Crystal record: HfNbMnCo (F-43m)

The starting structure is a calculated one from the Alexandria database (agm001397865).

Our DFT code relaxed the cell in r2SCAN, with our DFT code's soft PAW datasets, plane waves to 500 eV, Gaussian smearing of 0.1 eV. That geometry also served for the hybrid HSE06 (our DFT code). A copy was also relaxed with PBEsol (our DFT code).

Computing times, on virtual CPUs of a shared AMD EPYC server
Method | k-points | One run
r2SCAN (our DFT code) | 11×11×11 | 92 s on 1 CPU
r2SCAN (VASP) | 11×11×11 | not given
PBEsol (our DFT code) | 11×11×11 | 50 s on 1 CPU
TASK (VASP) | 11×11×11 | not given
r2SCAN+rVV10 (VASP) | 11×11×11 | not given
HSE06 (our DFT code) | 10×10×10 | 2.8 min on 12 CPUs
PBEsol+DMFT (w2dynamics) | 10×10×10 | not given
One run is the wall time to compute the 4-atom cell from scratch, at fixed geometry with those k-points, plus any analysis of its bands, orbitals and charges, which differs between methods. DMFT's k-points and times are for primitive cells, which can have fewer atoms, and one run covers its bands and all the iterations of its loop.

r2SCAN tends to overstate a metal's moments. The formation energy's elemental references include antiferromagnetic fcc Mn. HSE06 tends to make a metal's bands too wide and its moments too large, so a GGA is often nearer to measurement. The density of states is a broadened average over interpolated bands, and can be 20% or more from the value at the Fermi level itself. Bulk HfNbMnCo was computed with parallel spins. At its relaxed geometry under PBEsol, the lower of two antiparallel starts ends about 30 meV per magnetic atom higher, and no other order was tried. That test may not hold for r2SCAN, which finds much larger moments.

data_HfNbMnCo
_symmetry_space_group_name_H-M 'F-43m'
_symmetry_Int_Tables_number 216
_cell_length_a 6.21
_cell_length_b 6.21
_cell_length_c 6.21
_cell_angle_alpha 90
_cell_angle_beta 90
_cell_angle_gamma 90
loop_
_atom_site_label
_atom_site_fract_x
_atom_site_fract_y
_atom_site_fract_z
Mn1 0.25 0.25 0.25
Co1 0.25 0.25 0.75
Nb1 0 0 0.5
Hf1 0 0 0

Formation energy (eV/atom): r2SCAN gives −0.126, PBEsol gives −0.190
Spin moment per atom (μB): r2SCAN gives 0.29, HSE06 gives 0.31, PBEsol gives 0.26
Volume per atom (Å³): r2SCAN gives 14.96, PBEsol gives 14.49
Bulk modulus (GPa): PBEsol gives 200
Density of states at E_F (states/eV per atom): r2SCAN gives 0.49, HSE06 gives 0.36, PBEsol gives 0.64

It has no band gap in r2SCAN. It has none in HSE06 either. TASK in the program VASP disagrees on the spin moment per atom, giving 0.60 μB. Dynamical mean-field theory (PBEsol+DMFT in w2dynamics; U = 7.3 eV and J = 0.88 eV on Co d; U = 6 eV and J = 0.76 eV on Mn d; U = 3 eV and J = 0.48 eV on Nb d) describes the paramagnet at 600 K. Such results depend on U and J. The paramagnet is a metal whose quasiparticles are damped, so its mass enhancement is rough. It has a mass enhancement of 1.9 and no large unscreened d moment.

At 0 K, PBEsol finds no imaginary vibration at the zone centre.